Relaxed structures: FeCo4Al3

Films of FeCo4Al3 with (110) faces were cut to different thicknesses. Each has the bulk's composition, and bare surfaces. The in-plane lattice was held at the bulk's, and all atoms relaxed.

The (110) surface of FeCo4Al3 (P4/mmm), 4.0 Å film, spin-polarized, relaxed in PBEsol:
16
Lattice="11.2507 0 0 0 3.9964 0 0 0 14.9982" pbc="T T F"
Al 2.755 1.998 6.279
Al 5.625 1.998 6.307
Al 8.496 1.998 6.279
Fe 0 1.998 6.485
Co 1.367 0 6.645
Co 9.883 0 6.645
Co 4.182 0 6.699
Co 7.069 0 6.699
Co 4.182 1.998 8.3
Co 7.069 1.998 8.3
Co 1.367 1.998 8.354
Co 9.883 1.998 8.354
Fe 0 0 8.513
Al 2.755 0 8.72
Al 5.625 0 8.691
Al 8.496 0 8.72

The (110) surface of FeCo4Al3 (P4/mmm), 4.0 Å film, spin-polarized, relaxed in r2SCAN (doubtful):
16
Lattice="11.4085 0 0 0 3.9976 0 0 0 14.9982" pbc="T T F"
Al 2.75 1.999 6.276
Al 8.658 1.999 6.276
Fe 0 1.999 6.444
Al 5.704 1.999 6.39
Co 1.383 0 6.641
Co 4.216 0 6.634
Co 7.193 0 6.634
Co 10.025 0 6.641
Co 1.383 1.999 8.358
Co 4.216 1.999 8.364
Co 7.193 1.999 8.364
Co 10.025 1.999 8.358
Fe 0 0 8.554
Al 5.704 0 8.608
Al 2.75 0 8.723
Al 8.658 0 8.723

The (110) surface of FeCo4Al3 (P4/mmm), 6.0 Å film, spin-polarized, relaxed in PBEsol:
24
Lattice="11.2507 0 0 0 3.9964 0 0 0 16.9964" pbc="T T F"
Al 2.786 1.998 6.385
Al 5.625 1.998 6.43
Al 8.464 1.998 6.385
Fe 0 1.998 6.543
Co 1.37 0 6.605
Co 4.213 0 6.57
Co 7.038 0 6.57
Co 9.881 0 6.605
Fe 0 0 8.498
Al 2.827 0 8.498
Al 5.625 0 8.498
Al 8.424 0 8.498
Co 1.36 1.998 8.498
Co 4.198 1.998 8.498
Co 7.053 1.998 8.498
Co 9.891 1.998 8.498
Co 1.37 0 10.391
Co 4.213 0 10.426
Co 7.038 0 10.426
Co 9.881 0 10.391
Fe 0 1.998 10.454
Al 2.786 1.998 10.612
Al 5.625 1.998 10.566
Al 8.464 1.998 10.612

The (110) surface of FeCo4Al3 (P4/mmm), 6.0 Å film, spin-polarized, relaxed in r2SCAN (doubtful):
24
Lattice="11.4085 0 0 0 3.9976 0 0 0 16.9964" pbc="T T F"
Al 2.848 1.999 6.443
Al 8.561 1.999 6.443
Co 1.397 0 6.519
Co 4.275 0 6.509
Co 7.133 0 6.509
Co 10.012 0 6.519
Fe 0 1.999 6.545
Al 5.704 1.999 6.467
Fe 0 0 8.498
Al 2.876 0 8.498
Al 5.704 0 8.498
Al 8.533 0 8.498
Co 1.372 1.999 8.498
Co 4.262 1.999 8.498
Co 7.146 1.999 8.498
Co 10.037 1.999 8.498
Co 1.397 0 10.477
Co 4.275 0 10.488
Co 7.133 0 10.488
Co 10.012 0 10.477
Fe 0 1.999 10.451
Al 5.704 1.999 10.529
Al 2.848 1.999 10.553
Al 8.561 1.999 10.553

The (110) surface of FeCo4Al3 (P4/mmm), 8.0 Å film, spin-polarized, relaxed in PBEsol:
32
Lattice="11.2507 0 0 0 3.9964 0 0 0 18.9946" pbc="T T F"
Al 2.787 1.998 6.376
Al 5.625 1.998 6.399
Al 8.464 1.998 6.376
Fe 0 1.998 6.532
Co 1.367 0 6.614
Co 4.207 0 6.581
Co 7.044 0 6.581
Co 9.884 0 6.614
Fe 0 0 8.492
Al 2.818 0 8.51
Al 5.625 0 8.504
Al 8.433 0 8.51
Co 1.357 1.998 8.5
Co 4.213 1.998 8.496
Co 7.038 1.998 8.496
Co 9.894 1.998 8.5
Co 1.357 0 10.495
Co 4.213 0 10.499
Co 7.038 0 10.499
Co 9.894 0 10.495
Fe 0 1.998 10.503
Al 2.818 1.998 10.485
Al 5.625 1.998 10.49
Al 8.433 1.998 10.485
Co 1.367 1.998 12.38
Co 4.207 1.998 12.413
Co 7.044 1.998 12.413
Co 9.884 1.998 12.38
Fe 0 0 12.463
Al 2.787 0 12.619
Al 5.625 0 12.596
Al 8.464 0 12.619

The (110) surface of FeCo4Al3 (P4/mmm), 8.0 Å film, spin-polarized, relaxed in r2SCAN (doubtful):
32
Lattice="11.4085 0 0 0 3.9976 0 0 0 18.9946" pbc="T T F"
Co 1.393 0 6.516
Co 4.27 0 6.516
Co 7.139 0 6.516
Co 10.016 0 6.516
Fe 0 1.999 6.547
Al 2.848 1.999 6.452
Al 5.704 1.999 6.459
Al 8.56 1.999 6.452
Fe 0 0 8.479
Al 2.865 0 8.483
Al 5.704 0 8.475
Al 8.543 0 8.483
Co 1.376 1.999 8.505
Co 4.276 1.999 8.515
Co 7.133 1.999 8.515
Co 10.033 1.999 8.505
Co 1.376 0 10.489
Co 4.276 0 10.48
Co 7.133 0 10.48
Co 10.033 0 10.489
Fe 0 1.999 10.516
Al 2.865 1.999 10.512
Al 5.704 1.999 10.52
Al 8.543 1.999 10.512
Fe 0 0 12.448
Al 2.848 0 12.543
Al 5.704 0 12.535
Al 8.56 0 12.543
Co 1.393 1.999 12.478
Co 4.27 1.999 12.478
Co 7.139 1.999 12.478
Co 10.016 1.999 12.478

The (110) surface of FeCo4Al3 (P4/mmm), 10.0 Å film, spin-polarized, relaxed in PBEsol:
40
Lattice="11.2507 0 0 0 3.9964 0 0 0 20.9929" pbc="T T F"
Al 2.785 1.998 6.378
Al 5.625 1.998 6.404
Al 8.465 1.998 6.378
Fe 0 1.998 6.522
Co 1.366 0 6.61
Co 4.202 0 6.583
Co 7.048 0 6.583
Co 9.884 0 6.61
Fe 0 0 8.48
Al 2.811 0 8.507
Al 5.625 0 8.489
Al 8.439 0 8.507
Co 1.353 1.998 8.507
Co 4.207 1.998 8.51
Co 7.043 1.998 8.51
Co 9.898 1.998 8.507
Co 1.354 0 10.496
Co 4.221 0 10.496
Co 7.029 0 10.496
Co 9.897 0 10.496
Fe 0 1.998 10.496
Al 2.801 1.998 10.496
Al 5.625 1.998 10.496
Al 8.45 1.998 10.496
Fe 0 0 12.512
Al 2.811 0 12.486
Al 5.625 0 12.504
Al 8.439 0 12.486
Co 1.353 1.998 12.486
Co 4.207 1.998 12.483
Co 7.043 1.998 12.483
Co 9.898 1.998 12.486
Co 1.366 0 14.383
Co 4.202 0 14.41
Co 7.048 0 14.41
Co 9.884 0 14.383
Fe 0 1.998 14.471
Al 2.785 1.998 14.615
Al 5.625 1.998 14.589
Al 8.465 1.998 14.615

The (110) surface of FeCo4Al3 (P4/mmm), 10.0 Å film, spin-polarized, relaxed in r2SCAN (doubtful):
40
Lattice="11.4085 0 0 0 3.9976 0 0 0 20.9929" pbc="T T F"
Al 2.855 1.999 6.448
Al 8.554 1.999 6.448
Co 1.395 0 6.515
Co 4.273 0 6.524
Co 7.136 0 6.524
Co 10.013 0 6.515
Fe 0 1.999 6.541
Al 5.704 1.999 6.467
Fe 0 0 8.475
Al 2.861 0 8.488
Al 5.704 0 8.475
Al 8.547 0 8.488
Co 1.371 1.999 8.499
Co 4.275 1.999 8.522
Co 7.134 1.999 8.522
Co 10.038 1.999 8.499
Co 1.38 0 10.496
Co 4.286 0 10.496
Co 7.123 0 10.496
Co 10.028 0 10.496
Fe 0 1.999 10.496
Al 2.851 1.999 10.496
Al 5.704 1.999 10.496
Al 8.557 1.999 10.496
Fe 0 0 12.517
Al 2.861 0 12.505
Al 5.704 0 12.517
Al 8.547 0 12.505
Co 1.371 1.999 12.494
Co 4.275 1.999 12.471
Co 7.134 1.999 12.471
Co 10.038 1.999 12.494
Co 1.395 0 14.478
Co 4.273 0 14.469
Co 7.136 0 14.469
Co 10.013 0 14.478
Fe 0 1.999 14.451
Al 2.855 1.999 14.545
Al 5.704 1.999 14.526
Al 8.554 1.999 14.545
